Relaxed structures: MnFe4Co2

The amount of Ga in MnFe4Co2 was varied, by putting it in place of one Co atom (site 2 of 2) in cells of 28 and 14 atoms. In each cell the atoms and the lattice relaxed.

MnFe4Co2 (Fmm2), spin-polarized, relaxed in r2SCAN:
{"group": "Fmm2", "cell": {"a": 2.82, "b": 4.011, "c": 28.052}, "sites": [["Co", "4a", 0, 0, 0], ["Co", "4a", 0, 0, 0.1426], ["Fe", "4a", 0, 0, 0.2863], ["Fe", "4a", 0, 0, 0.4287], ["Fe", "4a", 0, 0, 0.5713], ["Fe", "4a", 0, 0, 0.7137], ["Mn", "4a", 0, 0, 0.8573]]}

Ga substituting for Co (site 2 of 2) in MnFe4Co2 (Fmm2), 12.5% Ga, spin-polarized, relaxed in r2SCAN:
28
Lattice="-2.9 4.0537 0.004 -2.9 -4.0537 -0.004 0 -2.0128 14.2821" pbc="T T T"
Co -4.35 -2.024 0.044
Co -1.45 -2.023 0.049
Co -2.901 -4.05 0.076
Co -2.899 0.003 0.08
Fe -2.931 -2.025 1.995
Fe -2.869 2.029 1.999
Fe -4.35 0.019 2.063
Fe -1.45 -0.014 2.064
Co -2.9 -4.053 4.035
Co -4.35 -2.026 4.039
Ga -1.45 -2.026 4.044
Co -2.9 0.001 4.039
Fe -4.35 0.026 6.012
Fe -1.45 -0.026 6.012
Fe -2.935 -2.026 6.08
Fe -2.865 2.027 6.084
Fe -2.901 -4.054 8.001
Fe -2.899 0 8.005
Fe -4.35 -2.025 8.146
Fe -1.45 -2.026 8.127
Mn -4.35 0.023 10.087
Mn -1.45 0.011 10.091
Mn -2.905 -2.014 10.353
Mn -2.895 2.04 10.357
Fe -2.897 -4.035 12.313
Fe -2.903 0.019 12.317
Fe -4.35 -2.011 12.435
Fe -1.45 -2.003 12.431

Ga substituting for Co (site 2 of 2) in MnFe4Co2 (Fmm2), 12.5% Ga, spin-polarized, relaxed in PBEsol:
28
Lattice="-2.7775 3.9521 0 -2.7775 -3.9521 0 0 -1.9761 13.8681" pbc="T T T"
Fe -2.797 -1.976 1.943
Fe -2.758 1.976 1.943
Fe -4.166 0.009 1.97
Fe -1.389 -0.008 1.97
Co -2.777 -3.952 3.96
Co -4.166 -1.976 3.962
Ga -1.389 -1.976 3.97
Co -2.778 0 3.96
Fe -2.798 -1.976 5.984
Fe -4.166 0.011 5.957
Fe -1.389 -0.011 5.958
Fe -2.757 1.976 5.984
Fe -2.777 -3.952 7.945
Fe -4.166 -1.976 7.944
Fe -1.389 -1.977 7.949
Fe -2.778 0 7.945
Mn -2.774 -1.976 9.905
Mn -4.166 -0.008 9.904
Mn -1.389 0.007 9.899
Mn -2.781 1.976 9.905
Fe -2.777 -3.952 11.877
Fe -4.166 -1.979 11.877
Fe -1.389 -1.973 11.875
Fe -2.778 0 11.877
Co -4.166 0.001 13.847
Co -2.777 -1.976 13.861
Co 0 -1.976 13.861
Co -1.389 0 13.854

Ga substituting for Co (site 2 of 2) in MnFe4Co2 (Fmm2), 25% Ga, spin-polarized, relaxed in PBEsol:
14
Lattice="-2.7819 0 0 0 3.9476 0 0 -1.9738 -13.9193" pbc="T T T"
Fe 0 0 -12.011
Fe -1.391 1.974 -11.945
Ga -1.391 0 -9.933
Co 0 1.974 -9.943
Fe 0 0 -7.874
Fe -1.391 1.974 -7.932
Fe -1.391 0 -5.934
Fe 0 1.974 -5.935
Mn 0 0 -3.976
Mn -1.391 1.974 -3.981
Fe -1.391 0 -2.002
Fe 0 1.974 -2.004
Co 0 0 -0.013
Co -1.391 1.974 -0.033
